Relaxed structures: CdSnO3

Films of CdSnO3 with (001) faces were cut to different thicknesses. Each has the bulk's composition, and bare surfaces. Indices refer to the conventional cell of the ordered crystal (Pnma). The in-plane lattice was held at the bulk's, and all atoms relaxed.

CdSnO3 (Pnma), relaxed in PBE (GPAW):
{"group": "Pnma", "cell": {"a": 5.65, "b": 8.009, "c": 5.539}, "sites": [["Cd", "4c", 0.0445, 0.25, 0.9892], ["O", "4c", 0.053, 0.75, 0.6132], ["O", "8d", 0.1969, 0.561, 0.1936], ["Sn", "4b", 0, 0, 0.5]]}

The (001) surface of CdSnO3 (Pnma), 5.6 Å film, relaxed in PBE (GPAW):
20
Lattice="5.6495 0 0 0 8.0092 0 0 0 17.9394" pbc="T T F"
O 1.063 4.271 6.665
O 1.063 7.742 6.665
Cd 0.234 2.002 7.1
O 2.532 2.002 7.134
Cd 5.561 6.007 7.364
Sn 2.649 0.05 7.814
Sn 2.649 3.954 7.814
O 3.294 6.007 7.989
O 4.601 0.414 8.295
O 4.601 3.59 8.295
O 1.776 0.414 9.645
O 1.776 3.59 9.645
O 0.469 6.007 9.95
Sn 5.474 0.05 10.126
Sn 5.474 3.954 10.126
Cd 2.736 6.007 10.575
Cd 3.059 2.002 10.84
O 5.357 2.002 10.806
O 3.888 4.271 11.274
O 3.888 7.742 11.274

The (001) surface of CdSnO3 (Pnma), 8.3 Å film, relaxed in PBE (GPAW):
30
Lattice="5.6495 0 0 0 8.0092 0 0 0 20.7196" pbc="T T F"
O 1.024 4.077 6.682
O 1.024 7.937 6.682
O 3.217 2.002 6.837
Cd 5.576 2.002 7.205
Cd 0.026 6.007 7.428
Sn 2.74 0.143 7.673
Sn 2.74 3.862 7.673
O 3.249 6.007 7.772
O 4.584 0.351 8.58
O 4.584 3.654 8.58
O 1.794 0.503 9.457
O 1.794 3.502 9.457
O 0.424 6.007 9.735
Cd 2.665 6.007 10.124
Sn 0 0 10.36
Sn 0 4.005 10.36
Cd 2.984 2.002 10.595
O 5.225 2.002 10.985
O 3.856 4.507 11.262
O 3.856 7.507 11.262
O 1.066 4.355 12.139
O 1.066 7.658 12.139
O 2.401 2.002 12.947
Sn 2.91 4.147 13.047
Sn 2.91 7.867 13.047
Cd 5.624 2.002 13.291
Cd 0.074 6.007 13.514
O 2.433 6.007 13.883
O 4.626 0.073 14.037
O 4.626 3.932 14.037

The (001) surface of CdSnO3 (Pnma), 11.1 Å film, relaxed in PBE (GPAW):
40
Lattice="5.6495 0 0 0 8.0092 0 0 0 23.4997" pbc="T T F"
O 0.951 4.068 6.681
O 0.951 7.946 6.681
O 3.146 2.002 6.84
Cd 5.508 2.002 7.167
Cd 5.608 6.007 7.352
Sn 2.693 0.094 7.645
Sn 2.693 3.911 7.645
O 3.279 6.007 7.593
O 4.504 0.403 8.609
O 4.504 3.602 8.609
O 1.806 0.408 9.461
O 1.806 3.597 9.461
O 0.346 6.007 9.671
Sn 5.619 4.019 10.311
Sn 5.619 7.995 10.311
Cd 3.065 2.002 10.403
Cd 2.521 6.007 10.48
O 5.316 2.002 10.909
O 3.93 4.513 11.435
O 3.93 7.501 11.435
O 1.106 4.513 12.065
O 1.106 7.501 12.065
O 2.491 2.002 12.591
Cd 5.345 6.007 13.02
Cd 0.24 2.002 13.097
Sn 2.794 4.019 13.189
Sn 2.794 7.995 13.189
O 3.171 6.007 13.829
O 4.631 0.408 14.039
O 4.631 3.597 14.039
O 1.679 0.403 14.891
O 1.679 3.602 14.891
Sn 5.518 0.094 15.855
Sn 5.518 3.911 15.855
O 0.455 6.007 15.907
Cd 2.784 6.007 16.147
Cd 2.684 2.002 16.333
O 0.322 2.002 16.66
O 3.775 4.068 16.819
O 3.775 7.946 16.819
